Relaxed structures from a DFT study of Ca on Y's site in Y2O3 (Ia-3)

They can include metastable forms and reference structures, such as a clean host or a free molecule. Learned potentials proposed many of the starting structures, and made any amorphous part.

A periodic cell (CaO48Y31, charge -1), relaxed in r2SCAN:
80
Lattice="0 0 -10.6087 0 10.6087 0 10.6087 0 0" pbc="T T T"
Y 7.963 7.62 -10.597
Y 2.635 8.306 -10.607
O 3.806 1.377 -9.565
O 6.79 3.926 -9.568
O 1.492 6.666 -9.571
O 9.062 9.192 -9.504
O 9.503 1.543 -9.195
O 1.044 3.806 -9.234
O 6.344 6.791 -9.23
O 4.282 9.116 -9.23
O 6.665 1.039 -9.117
O 3.928 4.264 -9.117
O 9.226 6.324 -9.121
O 1.415 9.503 -9.067
Y 5.3 2.647 -8.309
Y 10.601 7.972 -8.311
Y 8.306 0.004 -7.975
Y 2.301 5.301 -7.965
Y 7.609 5.297 -7.963
Y 2.989 10.595 -7.967
Y 10.595 2.644 -7.621
Y 5.311 7.96 -7.613
O 1.377 1.045 -6.805
O 9.226 4.262 -6.795
O 3.927 6.346 -6.804
O 6.681 9.566 -6.794
O 4.262 1.495 -6.682
O 6.345 3.808 -6.682
O 1.042 6.792 -6.686
O 9.569 9.115 -6.668
O 9.117 1.381 -6.328
O 1.494 3.929 -6.348
O 6.799 6.679 -6.348
O 3.816 9.226 -6.349
Y 5.304 0 -5.306
Y 10.608 0.001 -5.307
Y 2.645 2.302 -5.31
Y 7.959 2.996 -5.3
Y -0.001 5.305 -5.307
Y 5.302 5.304 -5.307
Y 2.647 7.611 -5.314
Y 7.961 8.306 -5.305
O 6.79 1.382 -4.265
O 3.807 3.928 -4.266
O 9.111 6.679 -4.266
O 1.49 9.229 -4.288
O 1.038 1.493 -3.945
O 9.564 3.817 -3.929
O 4.261 6.8 -3.931
O 6.345 9.112 -3.932
O 3.924 1.043 -3.82
O 6.679 4.263 -3.811
O 1.381 6.346 -3.82
O 9.229 9.563 -3.808
Y 5.296 2.647 -3
Y 0.013 7.964 -2.992
Y 2.997 5.31 -2.651
Y 7.618 0.014 -2.647
Y 8.306 5.307 -2.648
Y 2.299 10.602 -2.639
Y 0.004 2.636 -2.303
Y 5.307 7.962 -2.305
O 9.19 1.107 -1.547
O 1.38 4.283 -1.493
O 6.678 6.345 -1.499
O 3.942 9.569 -1.496
O 6.322 1.492 -1.381
O 4.261 3.816 -1.385
O 9.562 6.804 -1.38
O 1.106 9.063 -1.42
O 1.543 1.415 -1.107
O 9.114 3.943 -1.041
O 3.816 6.682 -1.045
O 6.801 9.232 -1.05
Ca 0 0.003 0
Y 7.971 2.301 -0.008
Y 2.644 2.988 -0.015
Y 5.304 5.304 -0.004
Y 10.608 5.304 -0.003
Y 5.303 10.607 -0.002

A periodic cell (CaO48Y31, charge +1), relaxed in r2SCAN:
80
Lattice="0 0 -10.6087 0 10.6087 0 10.6087 0 0" pbc="T T T"
Y 0.015 5.291 -10.602
Y 7.941 7.645 -10.594
Y 2.943 8.085 -10.532
O 1.318 9.464 -9.694
O 3.804 1.38 -9.583
O 6.794 3.93 -9.564
O 1.537 6.654 -9.526
O 9.036 9.237 -9.485
O 9.411 1.63 -9.17
O 1.043 3.797 -9.223
O 6.311 6.797 -9.238
O 4.286 9.126 -9.169
O 6.64 1.04 -9.129
O 3.936 4.277 -9.131
O 9.232 6.356 -9.106
Y 10.557 7.938 -8.371
Y 5.305 2.668 -8.32
Y 3.065 0.054 -7.961
Y 7.605 5.299 -7.958
Y 8.28 0.031 -7.947
Y 2.316 5.283 -7.938
Y 10.581 2.651 -7.612
Y 5.324 7.941 -7.573
O 1.363 0.94 -6.884
O 9.222 4.268 -6.804
O 3.919 6.359 -6.783
O 6.68 9.569 -6.784
O 4.242 1.462 -6.721
O 6.344 3.801 -6.69
O 1.038 6.831 -6.694
O 9.614 9.114 -6.686
O 9.149 1.365 -6.282
O 1.482 3.902 -6.34
O 6.817 6.679 -6.34
O 3.772 9.247 -6.339
Y 2.644 2.297 -5.322
Y 7.964 2.998 -5.301
Y 0.001 5.305 -5.337
Y 5.307 5.295 -5.317
Y 2.642 7.622 -5.28
Y 7.974 8.318 -5.329
Y 0.01 10.596 -5.273
Y 5.307 10.595 -5.3
O 6.775 1.379 -4.289
O 3.81 3.899 -4.303
O 9.143 6.71 -4.252
O 1.068 1.498 -3.96
O 4.257 6.783 -3.951
O 6.353 9.109 -3.959
O 1.5 9.207 -4.019
O 9.567 3.844 -3.949
O 3.918 1.032 -3.805
O 6.687 4.271 -3.809
O 1.363 6.334 -3.82
O 9.239 9.54 -3.791
Y 5.308 2.655 -3.021
Y 10.543 7.878 -3.02
Y 7.602 0.023 -2.674
Y 3.003 5.264 -2.692
Y 8.306 5.3 -2.652
Y 2.378 0.075 -2.591
Y 5.349 7.93 -2.362
Y 0.005 2.687 -2.346
O 9.144 1.184 -1.617
O 1.379 4.306 -1.493
O 6.716 6.352 -1.502
O 3.921 9.475 -1.478
O 6.294 1.484 -1.396
O 4.26 3.782 -1.404
O 9.593 6.837 -1.356
O 1.498 1.441 -1.117
O 3.894 6.591 -1.117
O 6.799 9.237 -1.071
O 9.114 3.973 -1.04
O 1.111 9.114 -0.59
Y 5.321 0.009 -0.018
Ca 10.393 0.246 -0.015
Y 7.911 2.351 -0.035
Y 2.639 3.004 -0.017
Y 5.349 5.251 -0.037

A periodic cell (CaO48Y31, charge +2, atomic moments summing to 0.9 μB), relaxed in r2SCAN:
80
Lattice="0 0 -10.6087 0 10.6087 0 10.6087 0 0" pbc="T T T"
Y 0.008 5.296 -10.603
Y 7.941 7.636 -10.6
Y 2.95 8.082 -10.516
O 3.795 1.379 -9.592
O 6.787 3.933 -9.563
O 1.327 9.497 -9.638
O 1.531 6.659 -9.527
O 9.032 9.244 -9.481
O 9.39 1.647 -9.166
O 1.039 3.796 -9.23
O 6.312 6.797 -9.241
O 4.298 9.133 -9.171
O 6.634 1.047 -9.129
O 3.929 4.278 -9.131
O 9.231 6.36 -9.108
Y 10.563 7.934 -8.365
Y 5.299 2.675 -8.316
Y 3.052 0.047 -7.96
Y 7.605 5.301 -7.959
Y 8.268 0.043 -7.937
Y 2.315 5.286 -7.938
Y 10.58 2.658 -7.607
Y 5.322 7.942 -7.575
O 1.36 0.954 -6.876
O 9.219 4.269 -6.8
O 3.913 6.359 -6.785
O 6.68 9.573 -6.786
O 4.236 1.465 -6.728
O 6.338 3.805 -6.692
O 1.03 6.834 -6.692
O 9.607 9.115 -6.694
O 9.145 1.367 -6.286
O 1.482 3.909 -6.345
O 6.814 6.68 -6.344
O 3.771 9.248 -6.341
Y 2.645 2.303 -5.327
Y 7.952 3 -5.305
Y 5.306 5.299 -5.318
Y 10.607 5.304 -5.339
Y 2.645 7.63 -5.284
Y 7.965 8.313 -5.327
Y 0.014 10.595 -5.275
Y 5.301 10.602 -5.306
O 6.773 1.381 -4.29
O 3.81 3.905 -4.304
O 9.14 6.707 -4.257
O 1.066 1.499 -3.954
O 4.255 6.79 -3.953
O 6.348 9.112 -3.96
O 1.498 9.21 -4.024
O 9.565 3.844 -3.95
O 3.916 1.036 -3.81
O 6.687 4.273 -3.811
O 1.361 6.333 -3.821
O 9.236 9.543 -3.801
Y 5.306 2.66 -3.026
Y 10.536 7.877 -3.033
Y 7.603 0.024 -2.683
Y 3.003 5.268 -2.698
Y 8.297 5.309 -2.655
Y 2.391 0.07 -2.606
Y 10.599 2.688 -2.355
Y 5.343 7.931 -2.365
O 9.141 1.185 -1.617
O 1.377 4.291 -1.502
O 6.714 6.359 -1.501
O 3.915 9.473 -1.477
O 6.293 1.487 -1.4
O 4.256 3.784 -1.407
O 9.601 6.844 -1.358
O 1.498 1.441 -1.119
O 3.89 6.593 -1.117
O 6.805 9.239 -1.07
O 9.108 3.978 -1.047
O 1.128 9.152 -0.511
Y 5.314 0.008 -0.024
Ca 10.381 0.26 -0.002
Y 7.9 2.365 -0.045
Y 2.646 3.015 -0.013
Y 5.347 5.255 -0.038

A periodic cell (CaO48Y31, charge -1), relaxed in r2SCAN:
80
Lattice="0 0 -10.6087 0 10.6087 0 10.6087 0 0" pbc="T T T"
Y 5.301 5.305 -10.606
Y 2.653 8.309 -10.595
Y 0.006 10.598 -10.603
Y 5.287 10.604 -10.59
O 3.868 1.427 -9.64
O 6.798 3.924 -9.571
O 1.493 6.668 -9.571
O 9.096 9.228 -9.569
O 4.295 9.064 -9.271
O 9.565 1.492 -9.234
O 1.042 3.807 -9.232
O 6.356 6.785 -9.232
O 1.337 9.522 -9.161
O 6.691 1.039 -9.115
O 3.921 4.275 -9.117
O 9.232 6.341 -9.124
Y 5.286 2.634 -8.307
Y 0.002 7.962 -8.31
Ca 2.977 0 -7.959
Y 8.301 -0.001 -7.959
Y 2.303 5.305 -7.958
Y 7.604 5.306 -7.959
Y 0.003 2.647 -7.608
Y 5.287 7.978 -7.611
O 1.337 1.087 -6.756
O 9.231 4.268 -6.795
O 3.922 6.334 -6.801
O 6.691 9.57 -6.803
O 6.358 3.824 -6.687
O 1.042 6.802 -6.685
O 9.566 9.117 -6.684
O 4.297 1.547 -6.645
O 9.095 1.381 -6.349
O 1.493 3.942 -6.345
O 6.797 6.686 -6.346
O 3.864 9.184 -6.28
Y 0.005 0.012 -5.314
Y 5.287 0.005 -5.327
Y 2.653 2.299 -5.324
Y 7.95 3.001 -5.308
Y 0.002 5.308 -5.307
Y 5.3 5.302 -5.313
Y 2.664 7.618 -5.309
Y 7.951 8.309 -5.308
O 6.801 1.386 -4.257
O 3.81 3.93 -4.26
O 9.11 6.684 -4.264
O 1.486 9.231 -4.265
O 1.038 1.491 -3.912
O 9.564 3.813 -3.927
O 4.263 6.79 -3.924
O 6.349 9.114 -3.927
O 3.92 1.044 -3.805
O 6.681 4.264 -3.812
O 1.372 6.347 -3.807
O 9.225 9.565 -3.812
Y 5.301 2.647 -3.002
Y 10.608 7.963 -3.004
Y 2.301 0 -2.655
Y 7.603 0 -2.655
Y 2.998 5.304 -2.654
Y 8.302 5.304 -2.654
Y 10.607 2.647 -2.305
Y 5.3 7.961 -2.308
O 9.224 1.044 -1.498
O 1.374 4.26 -1.501
O 6.681 6.344 -1.497
O 3.92 9.564 -1.504
O 6.35 1.493 -1.383
O 4.263 3.817 -1.386
O 9.565 6.796 -1.382
O 1.038 9.118 -1.396
O 6.801 9.223 -1.056
O 1.485 1.378 -1.043
O 9.111 3.925 -1.045
O 3.81 6.679 -1.047
Y 7.95 2.3 -0.002
Y 2.664 2.991 0
Y 0.003 5.3 -0.002
Y 7.95 7.609 -0.001

A periodic cell (CaO48Y31, charge +1), relaxed in r2SCAN:
80
Lattice="0 0 -10.6087 0 10.6087 0 10.6087 0 0" pbc="T T T"
Y 5.33 5.299 -10.603
Y 7.961 7.62 -10.605
O 3.89 1.43 -9.652
O 6.793 3.929 -9.564
O 9.155 9.228 -9.566
O 1.486 6.814 -9.516
O 9.505 1.542 -9.265
O 1.038 3.851 -9.251
O 4.237 9.052 -9.283
O 6.362 6.796 -9.23
O 6.684 1.034 -9.109
O 3.92 4.287 -9.125
O 9.238 6.344 -9.098
O 1.042 10.116 -8.529
Y 5.294 2.654 -8.308
Y 10.536 7.915 -8.219
Ca 3.207 0.001 -7.957
Y 8.307 0 -7.956
Y 2.307 5.304 -7.956
Y 7.6 5.305 -7.956
Y 10.537 2.694 -7.691
Y 5.295 7.955 -7.604
O 1.042 0.494 -7.381
O 9.237 4.265 -6.814
O 3.92 6.323 -6.788
O 6.684 9.574 -6.803
O 6.362 3.812 -6.683
O 1.038 6.757 -6.661
O 4.238 1.556 -6.629
O 9.505 9.068 -6.646
O 1.486 3.795 -6.395
O 9.155 1.381 -6.345
O 6.792 6.679 -6.348
O 3.89 9.178 -6.26
Y 7.962 2.989 -5.306
Y 0.009 5.281 -5.288
Y 5.33 5.309 -5.31
Y 2.678 7.61 -5.293
Y 7.932 8.272 -5.291
Y 10.555 10.53 -5.275
Y 5.313 10.605 -5.299
Y 2.767 2.387 -5.221
O 6.823 1.381 -4.252
O 9.144 6.674 -4.253
O 3.837 3.938 -4.241
O 1.486 9.219 -4.222
O 1.067 1.483 -4.043
O 9.57 3.805 -3.933
O 4.279 6.784 -3.923
O 6.368 9.126 -3.922
O 3.95 1.068 -3.766
O 6.699 4.263 -3.811
O 1.385 6.335 -3.797
O 9.245 9.548 -3.798
Y 5.351 2.655 -2.967
Y 0.016 7.938 -2.968
Y 2.327 0 -2.652
Y 7.619 0.001 -2.652
Y 3.013 5.304 -2.652
Y 8.31 5.304 -2.651
Y 0.016 2.671 -2.335
Y 5.351 7.954 -2.337
O 9.246 1.06 -1.504
O 1.385 4.275 -1.506
O 6.7 6.347 -1.493
O 3.95 9.541 -1.538
O 6.367 1.482 -1.381
O 4.279 3.824 -1.38
O 9.57 6.804 -1.369
O 1.067 9.126 -1.259
O 1.486 1.39 -1.08
O 3.837 6.67 -1.063
O 6.823 9.228 -1.052
O 9.144 3.935 -1.049
Y 2.767 8.22 -0.083
Y 5.314 0.003 -0.005
Y 10.555 0.08 -0.026
Y 7.932 2.336 -0.013
Y 2.678 2.999 -0.009
Y 0.009 5.327 -0.015

A periodic cell (CaO48Y31, atomic moments summing to 0.9 μB), relaxed in r2SCAN:
80
Lattice="0 0 -10.6087 0 10.6087 0 10.6087 0 0" pbc="T T T"
Y 5.294 0 -10.597
Y 2.647 8.302 -10.607
O 3.859 1.422 -9.629
O 6.797 3.927 -9.569
O 1.492 6.67 -9.569
O 9.1 9.229 -9.573
O 4.287 9.063 -9.267
O 9.566 1.495 -9.234
O 1.041 3.811 -9.232
O 6.355 6.79 -9.231
O 1.337 9.523 -9.157
O 6.691 1.043 -9.117
O 3.923 4.271 -9.116
O 9.227 6.343 -9.123
Y 5.293 2.638 -8.314
Y 10.605 7.955 -8.305
Ca 2.969 0.002 -7.959
Y 8.301 0.002 -7.96
Y 2.304 5.302 -7.958
Y 7.607 5.304 -7.958
Y 0 2.652 -7.612
Y 5.295 7.971 -7.606
O 1.341 1.087 -6.759
O 9.227 4.266 -6.797
O 3.924 6.339 -6.802
O 6.692 9.567 -6.801
O 6.351 3.815 -6.686
O 1.043 6.8 -6.686
O 9.566 9.116 -6.685
O 4.293 1.548 -6.648
O 9.101 1.381 -6.351
O 1.492 3.94 -6.347
O 6.798 6.679 -6.346
O 3.863 9.189 -6.287
Y 0.003 0.009 -5.309
Y 5.294 0.002 -5.318
Y 2.648 2.307 -5.314
Y 7.952 2.996 -5.302
Y 5.298 5.301 -5.307
Y 10.607 5.308 -5.305
Y 2.659 7.615 -5.306
Y 7.954 8.305 -5.305
O 6.801 1.383 -4.255
O 3.806 3.93 -4.26
O 9.11 6.682 -4.263
O 1.488 9.23 -4.265
O 1.04 1.49 -3.914
O 9.563 3.811 -3.928
O 4.263 6.792 -3.926
O 6.354 9.114 -3.925
O 3.922 1.046 -3.808
O 6.68 4.263 -3.811
O 1.371 6.348 -3.809
O 9.228 9.564 -3.812
Y 5.3 2.649 -2.998
Y 10.605 7.959 -3.002
Y 2.304 0.001 -2.655
Y 7.61 -0.001 -2.654
Y 2.992 5.305 -2.654
Y 8.3 5.304 -2.655
Y 10.607 2.65 -2.308
Y 5.303 7.96 -2.311
O 9.23 1.043 -1.499
O 1.373 4.261 -1.501
O 6.681 6.347 -1.497
O 3.924 9.564 -1.502
O 6.354 1.493 -1.384
O 4.26 3.817 -1.384
O 9.562 6.797 -1.382
O 1.039 9.118 -1.395
O 6.803 9.224 -1.052
O 1.491 1.378 -1.042
O 9.111 3.927 -1.047
O 3.809 6.681 -1.05
Y 7.955 2.305 -0.005
Y 2.657 2.996 -0.001
Y -0.001 5.3 -0.006
Y 5.3 5.305 -0.002
Y 7.952 7.609 -0.006
Y 0.003 10.604 -0.001

A periodic cell (CaO48Y31, charge +2, atomic moments summing to 0.9 μB), relaxed in r2SCAN:
80
Lattice="0 0 -10.6087 0 10.6087 0 10.6087 0 0" pbc="T T T"
O 3.881 1.427 -9.655
O 6.791 3.93 -9.565
O 9.159 9.23 -9.566
O 1.485 6.817 -9.514
O 9.502 1.542 -9.267
O 1.037 3.852 -9.253
O 4.244 9.054 -9.281
O 6.357 6.799 -9.229
O 6.678 1.034 -9.107
O 3.919 4.282 -9.118
O 9.235 6.345 -9.096
O 1.044 10.117 -8.525
Y 5.299 2.657 -8.303
Y 10.54 7.913 -8.222
Y 8.31 0 -7.953
Y 2.298 5.306 -7.955
Y 7.601 5.304 -7.957
Ca 3.215 10.606 -7.954
Y 10.536 2.697 -7.691
Y 5.3 7.953 -7.607
O 1.046 0.494 -7.387
O 9.234 4.267 -6.814
O 3.92 6.325 -6.792
O 6.681 9.572 -6.805
O 6.353 3.809 -6.682
O 1.037 6.759 -6.659
O 4.242 1.555 -6.631
O 9.506 9.066 -6.646
O 1.484 3.791 -6.401
O 9.166 1.382 -6.345
O 6.794 6.676 -6.347
O 3.882 9.179 -6.261
Y 5.317 0.002 -5.292
Y 7.962 2.986 -5.304
Y 0.014 5.277 -5.288
Y 5.329 5.308 -5.299
Y 2.669 7.604 -5.289
Y 7.936 8.269 -5.284
Y 10.553 10.53 -5.275
Y 2.755 2.382 -5.227
O 6.824 1.38 -4.258
O 9.148 6.672 -4.254
O 3.83 3.937 -4.244
O 1.492 9.22 -4.23
O 1.062 1.481 -4.041
O 9.573 3.802 -3.934
O 4.279 6.788 -3.925
O 6.367 9.125 -3.92
O 3.946 1.064 -3.77
O 6.702 4.265 -3.812
O 1.387 6.332 -3.792
O 9.251 9.549 -3.795
Y 5.348 2.656 -2.972
Y 0.016 7.94 -2.962
Y 2.327 0 -2.65
Y 7.622 0.002 -2.655
Y 3.018 5.304 -2.651
Y 8.311 5.305 -2.651
Y 0.014 2.669 -2.34
Y 5.348 7.951 -2.332
O 9.252 1.057 -1.509
O 1.385 4.275 -1.509
O 6.702 6.346 -1.492
O 3.949 9.545 -1.532
O 6.366 1.482 -1.385
O 4.279 3.823 -1.379
O 9.573 6.804 -1.369
O 1.064 9.128 -1.259
O 1.49 1.393 -1.068
O 3.831 6.673 -1.057
O 6.828 9.228 -1.051
O 9.146 3.934 -1.049
Y 2.756 8.229 -0.076
Y 10.551 0.074 -0.028
Y 7.931 2.34 -0.019
Y 2.67 3.011 -0.014
Y 0.009 5.334 -0.014
Y 5.329 5.3 -0.003
Y 7.965 7.619 0.001
Y 5.323 10.603 -0.013

A periodic cell (CaO48Y31, charge +1), relaxed in r2SCAN:
80
Lattice="0 0 -10.6087 0 10.6087 0 10.6087 0 0" pbc="T T T"
Y 2.69 3.017 -10.589
Y 0.017 5.279 -10.584
Y 5.346 5.291 -10.598
Y 7.98 7.646 -10.583
Y 7.905 2.368 -10.498
Y 2.859 8.197 -10.402
Ca 0.106 0.145 -10.34
O 1.514 6.634 -9.567
O 3.818 1.372 -9.545
O 6.811 3.92 -9.527
O 9.102 9.227 -9.495
O 9.466 1.597 -9.18
O 1.057 3.796 -9.212
O 6.363 6.793 -9.218
O 4.375 9.114 -9.194
O 6.638 1.04 -9.108
O 3.96 4.274 -9.082
O 9.238 6.327 -9.124
O 1.498 9.447 -9.135
Y 5.289 2.652 -8.254
Y 0.004 7.953 -8.311
Y 8.291 -0.001 -7.95
Y 2.315 5.289 -7.924
Y 7.631 5.303 -7.93
Y 3.013 10.605 -7.932
Y 10.598 2.67 -7.586
Y 5.33 7.927 -7.565
O 1.378 1.03 -6.832
O 9.236 4.271 -6.765
O 3.926 6.342 -6.769
O 6.677 9.56 -6.786
O 4.263 1.482 -6.664
O 6.359 3.797 -6.658
O 1.048 6.796 -6.667
O 9.586 9.114 -6.702
O 9.129 1.375 -6.322
O 1.501 3.927 -6.324
O 6.794 6.649 -6.343
O 3.804 9.223 -6.33
Y 7.942 8.289 -5.363
Y 2.668 2.322 -5.316
Y 7.973 2.986 -5.288
Y 0.018 5.304 -5.287
Y 5.309 5.288 -5.288
Y 2.64 7.611 -5.272
Y 5.296 10.599 -5.3
Y 10.601 10.606 -5.32
O 6.797 1.354 -4.255
O 3.83 3.91 -4.24
O 9.102 6.682 -4.247
O 1.477 9.214 -4.171
O 1.073 1.528 -3.975
O 9.128 9.539 -3.972
O 9.591 3.81 -3.911
O 4.257 6.779 -3.907
O 6.312 9.089 -3.925
O 3.935 1.04 -3.782
O 6.703 4.249 -3.791
O 1.362 6.363 -3.777
Y 10.466 7.982 -3.069
Y 5.335 2.648 -2.984
Y 2.292 0.098 -2.669
Y 7.583 10.516 -2.719
Y 3.009 5.3 -2.648
Y 8.319 5.272 -2.636
Y 0.122 2.682 -2.327
Y 5.289 7.923 -2.293
O 9.639 0.564 -1.784
O 10.591 10.004 -1.844
O 1.405 4.289 -1.481
O 6.712 6.343 -1.487
O 6.494 1.471 -1.385
O 4.312 3.795 -1.362
O 9.617 6.81 -1.368
O 3.737 9.489 -1.421
O 1.611 1.466 -1.08
O 9.151 3.798 -1.068
O 6.736 9.219 -1.057
O 3.856 6.639 -1.011
Y 5.31 0.031 0

A periodic cell (CaO96Y63, charge -1), relaxed in r2SCAN:
160
Lattice="-10.6087 -10.6087 0 -10.6087 0 -10.6087 0 -10.6087 -10.6087" pbc="T T T"
O -12.156 -12.027 -20.112
O -14.876 -14.426 -19.834
O -17.285 -16.952 -19.718
Y -13.605 -15.918 -18.568
Y -12.91 -10.602 -18.58
Y -15.91 -13.26 -18.218
Y -10.621 -7.962 -18.228
O -17.288 -14.872 -17.405
O -14.539 -11.653 -17.399
O -9.229 -9.562 -17.4
O -16.951 -19.718 -17.284
O -14.873 -17.405 -17.288
O -11.645 -12.099 -17.266
O -19.718 -17.285 -16.952
O -14.414 -14.534 -16.956
O -12.097 -9.228 -16.927
Y -13.26 -18.218 -15.91
Y -15.908 -15.908 -15.909
Y -18.568 -13.605 -15.918
Y -13.259 -12.91 -15.912
Y -10.607 -10.605 -15.913
Y -7.958 -8.3 -15.916
O -14.426 -19.834 -14.876
O -17.405 -17.288 -14.873
O -12.098 -14.53 -14.87
O -9.112 -11.988 -14.868
O -14.421 -9.231 -14.867
O -11.653 -17.399 -14.539
O -16.955 -14.414 -14.534
O -14.87 -12.098 -14.53
O -9.562 -9.113 -14.529
O -11.649 -6.797 -14.531
O -14.534 -16.956 -14.414
O -19.834 -14.876 -14.426
O -9.231 -14.867 -14.421
O -11.984 -11.649 -14.41
O -6.687 -9.569 -14.421
Y -15.918 -18.568 -13.605
Y -10.608 -13.259 -13.605
Y -18.218 -15.909 -13.26
Y -12.91 -15.911 -13.259
Y -13.605 -10.608 -13.259
Y -8.302 -10.609 -13.261
Y -2.99 -10.597 -13.255
Y -12.917 -5.302 -13.259
Y -10.602 -18.58 -12.911
Y -15.911 -13.259 -12.91
Y -5.302 -13.259 -12.917
Y -10.608 -7.956 -12.915
O -12.027 -20.112 -12.156
O -9.228 -16.927 -12.097
O -14.53 -14.87 -12.098
O -6.689 -11.655 -12.105
O -17.266 -11.645 -12.099
O -11.985 -9.567 -12.101
O -9.229 -6.35 -12.106
O -11.649 -14.41 -11.984
O -20.112 -12.156 -12.027
O -9.567 -12.101 -11.985
O -14.867 -9.112 -11.988
O -4.291 -9.121 -11.99
O -6.351 -6.797 -11.987
O -11.656 -3.817 -11.989
O -17.399 -14.539 -11.653
O -3.817 -11.989 -11.656
O -9.116 -9.232 -11.651
O -12.105 -6.689 -11.655
O -12.099 -17.266 -11.645
O -6.797 -14.531 -11.649
O -14.41 -11.984 -11.649
Y -7.962 -18.228 -10.621
Y -10.605 -15.913 -10.607
Y -13.259 -13.605 -10.608
Y -18.58 -12.91 -10.602
Y -7.956 -12.915 -10.608
Y -15.913 -10.607 -10.605
Y -10.609 -10.609 -10.609
Y -5.304 -10.61 -10.613
Y -13.261 -8.303 -10.609
Y -2.637 -8.308 -10.616
Y -7.958 -7.613 -10.609
Y -10.613 -5.304 -10.611
Y -5.304 -5.305 -10.609
Y -13.255 -2.99 -10.596
O -9.113 -14.529 -9.562
O -12.101 -11.985 -9.567
O -17.4 -9.229 -9.562
O -6.807 -9.233 -9.569
O -14.42 -6.687 -9.569
O -3.818 -6.679 -9.564
O -9.119 -3.951 -9.572
O -9.561 -17.4 -9.229
O -14.867 -14.421 -9.231
O -16.927 -12.097 -9.228
O -6.35 -12.106 -9.23
O -11.65 -9.116 -9.232
O -1.105 -9.062 -9.191
O -9.569 -6.807 -9.233
O -11.988 -14.867 -9.112
O -9.232 -11.651 -9.117
O -14.528 -9.562 -9.113
O -3.951 -9.572 -9.118
O -6.687 -6.348 -9.12
O -11.99 -4.291 -9.121
O -9.191 -1.105 -9.062
Y -10.609 -13.261 -8.302
Y -15.916 -7.959 -8.301
Y -5.306 -7.959 -8.308
Y -10.616 -2.637 -8.307
Y -8.3 -15.916 -7.958
Y -18.228 -10.621 -7.962
Y -12.915 -10.608 -7.956
Y -7.613 -10.609 -7.958
Y -8.308 -5.306 -7.959
Y -3 -5.308 -7.958
Y -10.609 -7.958 -7.613
Y -5.299 -2.649 -7.612
O -14.531 -11.649 -6.797
O -9.233 -9.569 -6.807
O -11.987 -6.35 -6.797
O -1.384 -6.342 -6.792
O -6.683 -4.262 -6.803
O -9.569 -14.42 -6.687
O -11.655 -12.105 -6.689
O -6.348 -9.12 -6.687
O -4.262 -6.804 -6.683
O -9.564 -3.819 -6.679
O -6.797 -11.987 -6.351
O -12.106 -9.229 -6.35
O -9.12 -6.687 -6.348
O -3.813 -3.93 -6.345
O -6.792 -1.384 -6.342
Y -13.259 -12.917 -5.302
Y -10.611 -10.613 -5.304
Y -5.305 -10.609 -5.304
Y -7.959 -8.308 -5.306
Y -2.649 -7.612 -5.299
Y -10.609 -5.304 -5.304
Y -5.309 -5.309 -5.309
Y 0 -5.305 -5.305
Y -7.958 -3 -5.308
Y -5.304 0 -5.305
O -9.121 -11.99 -4.291
O -6.803 -6.683 -4.262
O -1.5 -3.933 -4.266
O -9.572 -9.119 -3.951
O -6.345 -3.813 -3.93
O -4.266 -1.5 -3.933
O -11.989 -11.656 -3.817
O -6.679 -9.564 -3.819
O -3.929 -6.345 -3.813
Y -10.596 -13.255 -2.99
Y -5.308 -7.958 -2.999
Y -8.307 -10.616 -2.637
Y -7.612 -5.299 -2.649
O -3.933 -4.266 -1.5
O -6.341 -6.792 -1.384
O -9.062 -9.191 -1.105
Y -5.304 -5.305 0
Ca 0.001 0.001 0.001
